Relaxed structures: CoF2

Films of CoF2 with (001) faces were cut to different thicknesses. Each has the bulk's composition, and bare surfaces. The in-plane lattice was held at the bulk's, and all atoms relaxed.

The (001) surface of CoF2 (P42/mnm), 4.8 Å film, spin-polarized, relaxed in PBEsol (GPAW):
9
Lattice="4.6212 0 0 0 4.6212 0 0 0 16.1971" pbc="T T F"
F 1.319 1.319 6.538
F 3.302 3.302 6.538
Co 0 0 6.614
F 3.681 0.941 8.099
Co 2.311 2.311 8.099
F 0.941 3.681 8.099
Co 0 0 9.583
F 1.319 1.319 9.659
F 3.302 3.302 9.659

The (001) surface of CoF2 (P42/mnm), 6.4 Å film, spin-polarized, relaxed in PBEsol (GPAW):
12
Lattice="4.6212 0 0 0 4.6212 0 0 0 17.7957" pbc="T T F"
F 1.315 1.315 6.502
F 3.306 3.306 6.502
Co 0 0 6.697
Co 2.311 2.311 7.959
F 3.693 0.928 8.185
F 0.928 3.693 8.185
F 1.382 1.382 9.611
F 3.239 3.239 9.611
Co 0 0 9.837
Co 2.311 2.311 11.099
F 3.626 0.996 11.293
F 0.996 3.626 11.293

The (001) surface of CoF2 (P42/mnm), 8.0 Å film, spin-polarized, relaxed in PBEsol (GPAW):
15
Lattice="4.6212 0 0 0 4.6212 0 0 0 19.3943" pbc="T T F"
F 1.32 1.32 6.516
F 3.301 3.301 6.516
Co 0 0 6.646
Co 2.311 2.311 8.025
F 3.693 0.928 8.146
F 0.928 3.693 8.146
Co 0 0 9.697
F 1.405 1.405 9.697
F 3.217 3.217 9.697
F 3.693 0.928 11.249
F 0.928 3.693 11.249
Co 2.311 2.311 11.369
Co 0 0 12.749
F 1.32 1.32 12.878
F 3.301 3.301 12.878
